Relaxed structures: MgBe2S3

In MgBe2S3, every Mg atom was replaced by Zn or Cd. Each began in the structure of MgBe2S3, and the atoms and the lattice relaxed within its symmetry.

MgBe2S3 (Cc), relaxed in HSE06 (VASP):
{"group": "Cc", "cell": {"a": 6.243, "b": 10.947, "c": 6.181, "beta": 108.28}, "sites": [["Be", "4a", 0.0046, 0.2571, 0.5074], ["Be", "4a", 0.4975, 0.0832, 0.5065], ["Mg", "4a", 0.0002, 0.0885, 0.0002], ["S", "4a", 0.0923, 0.4197, 0.3698], ["S", "4a", 0.1424, 0.2703, 0.8733], ["S", "4a", 0.1468, 0.1025, 0.4065]]}

MgBe2S3 (Cc), relaxed in PBEsol (GPAW):
{"group": "Cc", "cell": {"a": 6.24, "b": 10.954, "c": 6.17, "beta": 108.23}, "sites": [["Be", "4a", 0.0042, 0.2573, 0.5079], ["Be", "4a", 0.4979, 0.083, 0.5068], ["Mg", "4a", 0.4999, 0.4115, 0.499], ["S", "4a", 0.0915, 0.4199, 0.3698], ["S", "4a", 0.1432, 0.2709, 0.8735], ["S", "4a", 0.147, 0.103, 0.4067]]}

MgBe2S3 (Cc), relaxed in optB86b-vdW (VASP):
{"group": "Cc", "cell": {"a": 6.261, "b": 10.98, "c": 6.196, "beta": 108.27}, "sites": [["Be", "4a", 0.0044, 0.2572, 0.5077], ["Be", "4a", 0.4978, 0.0831, 0.5067], ["Mg", "4a", 0, 0.0882, 0.9995], ["S", "4a", 0.0925, 0.4198, 0.3701], ["S", "4a", 0.1424, 0.2701, 0.8736], ["S", "4a", 0.1465, 0.1025, 0.4061]]}

MgBe2S3 (Cc), relaxed in MS-PBEl (VASP):
{"group": "Cc", "cell": {"a": 6.294, "b": 11.029, "c": 6.235, "beta": 108.3}, "sites": [["Be", "4a", 0.0048, 0.257, 0.5071], ["Be", "4a", 0.4973, 0.0832, 0.5064], ["Mg", "4a", 0.0003, 0.0884, 0.0007], ["S", "4a", 0.0927, 0.4196, 0.3699], ["S", "4a", 0.142, 0.27, 0.8732], ["S", "4a", 0.1466, 0.1023, 0.4063]]}

ZnBe2S3 (Cc), relaxed in PBEsol (GPAW):
{"group": "Cc", "cell": {"a": 6.136, "b": 10.664, "c": 6.124, "beta": 109.08}, "sites": [["Be", "4a", 0.0004, 0.4168, 0.0062], ["Be", "4a", 0.0023, 0.2546, 0.5069], ["S", "4a", 0.1036, 0.4185, 0.3722], ["S", "4a", 0.1361, 0.2631, 0.8743], ["S", "4a", 0.1409, 0.096, 0.3995], ["Zn", "4a", 0.0004, 0.0865, 0.0044]]}

ZnBe2S3 (Cc), relaxed in r2SCAN (VASP):
{"group": "Cc", "cell": {"a": 6.165, "b": 10.716, "c": 6.152, "beta": 109.03}, "sites": [["Be", "4a", 0.0027, 0.2544, 0.5066], ["Be", "4a", 0.5, 0.0831, 0.5058], ["S", "4a", 0.1036, 0.4183, 0.3722], ["S", "4a", 0.1361, 0.2632, 0.8742], ["S", "4a", 0.141, 0.0958, 0.3998], ["Zn", "4a", 0.0003, 0.087, 0.0051]]}

ZnBe2S3 (Cc), relaxed in optB86b-vdW (VASP):
{"group": "Cc", "cell": {"a": 6.166, "b": 10.721, "c": 6.149, "beta": 109.01}, "sites": [["Be", "4a", 0.0002, 0.4167, 0.0062], ["Be", "4a", 0.0026, 0.2549, 0.5071], ["S", "4a", 0.1022, 0.4186, 0.3719], ["S", "4a", 0.1368, 0.2638, 0.8742], ["S", "4a", 0.1418, 0.0969, 0.4003], ["Zn", "4a", 0.0001, 0.0864, 0.0039]]}

ZnBe2S3 (Cc), relaxed in MS-PBEl (VASP):
{"group": "Cc", "cell": {"a": 6.191, "b": 10.753, "c": 6.181, "beta": 108.98}, "sites": [["Be", "4a", 0.0004, 0.4169, 0.0047], ["Be", "4a", 0.0026, 0.2545, 0.5058], ["S", "4a", 0.1029, 0.4182, 0.3708], ["S", "4a", 0.1362, 0.2635, 0.8732], ["S", "4a", 0.1419, 0.0958, 0.4012], ["Zn", "4a", 0.4997, 0.4124, 0.5078]]}

CdBe2S3 (Cc), relaxed in HSE06 (VASP):
{"group": "Cc", "cell": {"a": 6.322, "b": 11.082, "c": 6.242, "beta": 107.89}, "sites": [["Be", "4a", 0.0057, 0.2592, 0.5092], ["Be", "4a", 0.4973, 0.0841, 0.507], ["Cd", "4a", 0.4969, 0.4121, 0.4957], ["S", "4a", 0.0813, 0.4209, 0.3667], ["S", "4a", 0.148, 0.2752, 0.8716], ["S", "4a", 0.1545, 0.1092, 0.4134]]}

CdBe2S3 (Cc), relaxed in PBEsol (GPAW):
{"group": "Cc", "cell": {"a": 6.296, "b": 11.025, "c": 6.223, "beta": 108.04}, "sites": [["Be", "4a", 0.0046, 0.2589, 0.5093], ["Be", "4a", 0.4984, 0.0839, 0.5071], ["Cd", "4a", 0.497, 0.4125, 0.4962], ["S", "4a", 0.083, 0.4208, 0.3669], ["S", "4a", 0.1472, 0.2742, 0.8718], ["S", "4a", 0.1535, 0.1081, 0.4123]]}

CdBe2S3 (Cc), relaxed in r2SCAN (VASP):
{"group": "Cc", "cell": {"a": 6.34, "b": 11.116, "c": 6.256, "beta": 107.88}, "sites": [["Be", "4a", 0.0059, 0.2592, 0.5093], ["Be", "4a", 0.4972, 0.0842, 0.5071], ["Cd", "4a", 0.4967, 0.4125, 0.495], ["S", "4a", 0.0818, 0.421, 0.3672], ["S", "4a", 0.1479, 0.2748, 0.8722], ["S", "4a", 0.1542, 0.1091, 0.4128]]}

CdBe2S3 (Cc), held on the lattice of MgBe2S3, relaxed in HSE06 (VASP):
{"group": "Cc", "cell": {"a": 6.243, "b": 10.947, "c": 6.181, "beta": 108.28}, "sites": [["Be", "4a", 0.0052, 0.2598, 0.5101], ["Be", "4a", 0.498, 0.0842, 0.508], ["Cd", "4a", 0.4972, 0.4127, 0.4934], ["S", "4a", 0.08, 0.4214, 0.3671], ["S", "4a", 0.1488, 0.2757, 0.8723], ["S", "4a", 0.1545, 0.1104, 0.4127]]}

CdBe2S3 (Cc), held on the lattice of MgBe2S3, relaxed in PBEsol (GPAW):
{"group": "Cc", "cell": {"a": 6.24, "b": 10.954, "c": 6.17, "beta": 108.23}, "sites": [["Be", "4a", 0.0044, 0.2593, 0.5099], ["Be", "4a", 0.4988, 0.0839, 0.5078], ["Cd", "4a", 0.4972, 0.4129, 0.4941], ["S", "4a", 0.0821, 0.4211, 0.3674], ["S", "4a", 0.1478, 0.2745, 0.8724], ["S", "4a", 0.1534, 0.1089, 0.4119]]}

CdBe2S3 (Cc), held on the lattice of MgBe2S3, relaxed in r2SCAN (VASP):
{"group": "Cc", "cell": {"a": 6.265, "b": 10.975, "c": 6.206, "beta": 108.34}, "sites": [["Be", "4a", 0.0053, 0.2597, 0.5101], ["Be", "4a", 0.4979, 0.0843, 0.5081], ["Cd", "4a", 0.4971, 0.4131, 0.4931], ["S", "4a", 0.0806, 0.4214, 0.3675], ["S", "4a", 0.1486, 0.2752, 0.8726], ["S", "4a", 0.1542, 0.1102, 0.4121]]}
